Relaxed structures: Ga5Al2As7

In Ga5Al2As7, one Ga atom in 10 (site 3 of 3) was replaced by Si, Zn or Ge. All runs used one cell of 28 atoms, in which the atoms and the lattice relaxed.

Si substituting for Ga (site 3 of 3) in Ga5Al2As7 (Imm2), 1 in 10, relaxed in r2SCAN:
28
Lattice="4.0534 0 5.6304 4.0519 0 -5.6294 -2.026 14.0258 2.8147" pbc="T T T"
As 4.072 0 -4.146
Ga 2.026 0 -2.788
Al 2.047 12.046 -2.809
As 6.079 1.937 -1.406
As 2.026 2.008 -1.39
As 2.025 6.016 -1.408
As 2.013 10.03 -1.42
Al 0.021 1.98 0.006
Al 4.032 1.982 0.007
Ga 4.054 6.022 -0.017
Ga 4.053 10.038 -0.034
As -0.013 3.996 1.395
As 4.067 4.002 1.393
As -0.001 8.01 1.406
As 4.054 8.035 1.396
As 0 12.018 1.425
As 4.053 12.088 1.408
As 4.033 0 1.483
Si 2.026 0 2.803
Ga 2.027 3.987 2.78
Ga 6.079 4.015 2.811
Ga 2.028 8.003 2.798
Ga 6.078 8.016 2.8
Al 2.006 12.044 2.822
As 2.028 5.99 4.211
As 2.041 10.024 4.208
Ga 4.052 6.01 5.614
Ga 4.053 10.011 5.626

Si substituting for Ga (site 3 of 3) in Ga5Al2As7 (Imm2), 1 in 10, relaxed in PBEsol:
28
Lattice="4.0489 0 5.6258 4.0477 0 -5.6249 -2.0239 14.0004 2.8125" pbc="T T T"
As 4.069 0 -4.138
Ga 2.024 0 -2.78
Al 2.046 12.025 -2.807
As 6.072 1.935 -1.404
As 2.024 2.008 -1.393
As 2.023 6.005 -1.406
As 2.01 10.008 -1.417
Al 0.022 1.976 0.006
Al 4.026 1.979 0.008
Ga 4.05 6.017 -0.019
Ga 4.049 10.024 -0.038
As -0.014 3.992 1.395
As 4.063 4.001 1.392
As -0.001 7.995 1.406
As 4.05 8.026 1.395
As 0 11.992 1.42
As 4.048 12.065 1.409
As 4.028 0 1.486
Si 2.024 0 2.806
Ga 2.025 3.976 2.775
Ga 6.072 4.011 2.805
Ga 2.026 7.984 2.793
Ga 6.071 8 2.795
Al 2.002 12.021 2.82
As 2.026 5.974 4.208
As 2.039 9.999 4.205
Ga 4.047 6 5.607
Ga 4.048 9.989 5.618

Si substituting for Ga (site 3 of 3) in Ga5Al2As7 (Imm2), 1 in 10, relaxed in r2SCAN+rVV10:
28
Lattice="4.0422 0 5.6077 4.0414 0 -5.6072 -2.0207 13.9725 2.8036" pbc="T T T"
As 4.06 0 -4.129
Ga 2.021 0 -2.777
Al 2.04 12 -2.799
As 6.063 1.932 -1.402
As 2.021 2.001 -1.385
As 2.019 5.993 -1.401
As 2.007 9.99 -1.413
Al 0.02 1.972 0.004
Al 4.022 1.976 0.005
Ga 4.043 6.001 -0.017
Ga 4.042 10 -0.035
As -0.014 3.983 1.391
As 4.056 3.989 1.388
As -0.001 7.979 1.403
As 4.043 8.006 1.392
As 0 11.971 1.418
As 4.042 12.041 1.402
As 4.024 0 1.478
Si 2.021 0 2.791
Ga 2.021 3.972 2.768
Ga 6.063 4.001 2.799
Ga 2.023 7.971 2.786
Ga 6.061 7.984 2.788
Al 2.001 11.997 2.809
As 2.023 5.966 4.195
As 2.035 9.983 4.192
Ga 4.041 5.988 5.592
Ga 4.042 9.972 5.603

Zn substituting for Ga (site 3 of 3) in Ga5Al2As7 (Imm2), 1 in 10, relaxed in r2SCAN:
28
Lattice="3.9895 0 5.653 4.0111 0 -5.6683 -2.0056 14.0621 2.8342" pbc="T T T"
As 4.015 0 -4.27
Ga 2.008 4.001 -2.829
Ga 2.008 8.036 -2.81
As 5.998 2.005 -1.451
As 2.001 1.994 -1.424
As 2.001 6.017 -1.417
As 2.007 10.048 -1.418
Al 4.027 1.991 -0.019
Ga 0.002 6.026 0.025
Ga 4.003 6.014 0.018
Ga 4.005 10.049 0.024
Ga 0.002 10.061 0.006
As 3.98 0 1.389
As 0.002 4.014 1.416
As 3.987 4.006 1.41
As -0.004 8.045 1.417
As 3.994 8.024 1.412
As -0.005 12.068 1.41
As 3.993 12.057 1.383
Zn 2.001 0 2.823
Ga 5.994 0 2.769
Al 2.021 12.071 2.815
Al 5.977 12.068 2.807
Ga 1.999 4.013 2.859
Ga 1.998 8.049 2.852
As 1.988 6.038 4.246
As 1.982 10.056 4.244
Al 3.971 1.994 5.641

Zn substituting for Ga (site 3 of 3) in Ga5Al2As7 (Imm2), 1 in 10, relaxed in PBEsol:
28
Lattice="3.9824 0 5.6435 4.0061 0 -5.6603 -2.0031 14.0416 2.8302" pbc="T T T"
As 4.018 0 -4.255
Ga 2.006 3.994 -2.825
Ga 2.006 8.023 -2.806
As 5.99 1.993 -1.458
As 1.998 1.988 -1.423
As 1.998 6.007 -1.416
As 2.005 10.033 -1.416
Al 4.023 1.987 -0.019
Ga 0.003 6.018 0.024
Ga 3.997 6.005 0.016
Ga 0.003 10.048 0.005
Ga 3.999 10.035 0.024
As 3.966 0 1.395
As 0.002 4.009 1.415
As 3.98 4.001 1.408
As -0.005 8.034 1.414
As 3.987 8.013 1.409
As 3.987 12.048 1.372
As -0.005 12.053 1.407
Zn 1.998 0 2.817
Ga 5.985 0 2.761
Ga 1.994 8.037 2.847
Al 2.02 12.055 2.811
Al 5.965 12.051 2.802
Ga 1.995 4.007 2.854
As 1.984 6.028 4.239
As 1.977 10.041 4.238
Al 3.962 1.991 5.633

Zn substituting for Ga (site 3 of 3) in Ga5Al2As7 (Imm2), 1 in 10, relaxed in r2SCAN+rVV10:
28
Lattice="3.9754 0 5.6337 3.9979 0 -5.6496 -1.9989 14.0171 2.8248" pbc="T T T"
As 4.003 0 -4.253
Ga 2.001 3.989 -2.819
Ga 2.002 8.009 -2.801
As 1.994 1.988 -1.42
As 5.978 1.998 -1.449
As 1.994 5.998 -1.413
As 2 10.015 -1.414
Al 4.014 1.985 -0.019
Ga 0.003 6.008 0.024
Ga 3.99 5.995 0.017
Ga 0.002 10.028 0.006
Ga 3.991 10.016 0.024
As 3.965 0 1.387
As 0.001 4.003 1.411
As 3.973 3.995 1.405
As -0.005 8.019 1.412
As 3.98 7.998 1.407
As -0.005 12.029 1.405
As 3.979 12.019 1.375
Zn 1.994 0 2.814
Ga 5.974 0 2.76
Ga 1.992 4.002 2.849
Ga 1.991 8.022 2.842
Al 2.015 12.032 2.806
Al 5.956 12.029 2.798
As 1.981 6.019 4.232
As 1.974 10.022 4.23
Al 3.957 1.988 5.623

Ge substituting for Ga (site 3 of 3) in Ga5Al2As7 (Imm2), 1 in 10, relaxed in r2SCAN:
28
Lattice="4.0299 0 5.6739 4.038 0 -5.6797 -2.019 14.089 2.8398" pbc="T T T"
As 3.965 0 -4.276
Ga 2.019 0 -2.792
Ga 2.019 4.036 -2.836
As 2.016 2.021 -1.4
As 6.05 2.052 -1.416
As 2.017 6.038 -1.414
As 2.009 10.054 -1.422
Al 4.038 2.026 0
Ga 4.038 6.042 -0.008
Ga 4.036 10.034 -0.026
Ga 0 10.053 0.004
As 4.105 0 1.397
As -0.01 4.035 1.418
As 4.04 4.031 1.413
As 4.033 8.046 1.415
As -0.002 8.051 1.426
As 4.031 12.037 1.424
As -0.003 12.068 1.44
Ge 2.017 0 2.807
Ga 2.017 4.055 2.814
Ga 2.019 8.047 2.832
Ga 6.046 8.042 2.831
Al 2.019 12.063 2.839
Al 6.045 12.061 2.838
As 2.014 6.043 4.254
As 2.021 10.058 4.253
Al 4.026 2.028 5.677
Ga 4.027 6.047 5.671

Ge substituting for Ga (site 3 of 3) in Ga5Al2As7 (Imm2), 1 in 10, relaxed in PBEsol:
28
Lattice="4.0252 0 5.6681 4.0334 0 -5.6739 -2.0167 14.0698 2.837" pbc="T T T"
As 3.965 0 -4.263
Ga 2.016 0 -2.783
Ga 2.016 4.033 -2.834
Al 2.015 12.045 -2.832
As 2.014 2.022 -1.401
As 6.044 2.043 -1.416
As 2.014 6.031 -1.412
As 2.005 10.037 -1.42
Al -0.001 2.025 0.005
Al 4.031 2.023 0.001
Ga 4.034 6.038 -0.011
Ga 0 10.036 0.003
Ga 4.032 10.025 -0.03
As 4.095 0 1.405
As -0.012 4.033 1.417
As 4.038 4.031 1.411
As -0.003 8.039 1.425
As 4.028 8.04 1.411
As -0.003 12.048 1.436
As 4.027 12.026 1.421
Ge 2.015 0 2.809
Ga 2.015 4.045 2.807
Ga 2.018 8.032 2.826
Ga 6.039 8.03 2.825
Al 2.015 12.047 2.838
As 2.012 6.03 4.248
As 2.021 10.039 4.248
Ga 4.022 6.04 5.662

Ge substituting for Ga (site 3 of 3) in Ga5Al2As7 (Imm2), 1 in 10, relaxed in r2SCAN+rVV10:
28
Lattice="4.018 0 5.6547 4.0245 0 -5.6593 -2.0122 14.0309 2.8296" pbc="T T T"
As 3.95 0 -4.26
Ga 2.012 0 -2.78
Ga 2.012 4.019 -2.825
As 2.01 2.014 -1.393
As 6.031 2.044 -1.412
As 2.01 6.013 -1.407
As 2.002 10.01 -1.415
Al 4.028 2.018 0
Ga 4.026 6.018 -0.008
Ga -0.001 10.011 0.005
Ga 4.024 9.993 -0.027
As 4.095 0 1.394
As -0.01 4.021 1.414
As 4.029 4.017 1.41
As -0.002 8.018 1.423
As 4.021 8.014 1.41
As -0.002 12.017 1.436
As 4.019 11.987 1.418
Ge 2.011 0 2.795
Ga 2.011 4.038 2.803
Ga 2.014 8.013 2.822
Ga 6.026 8.008 2.822
Al 2.015 12.013 2.829
Al 6.024 12.011 2.828
As 2.009 6.017 4.24
As 2.017 10.014 4.239
Al 4.012 2.02 5.658
Ga 4.014 6.023 5.652
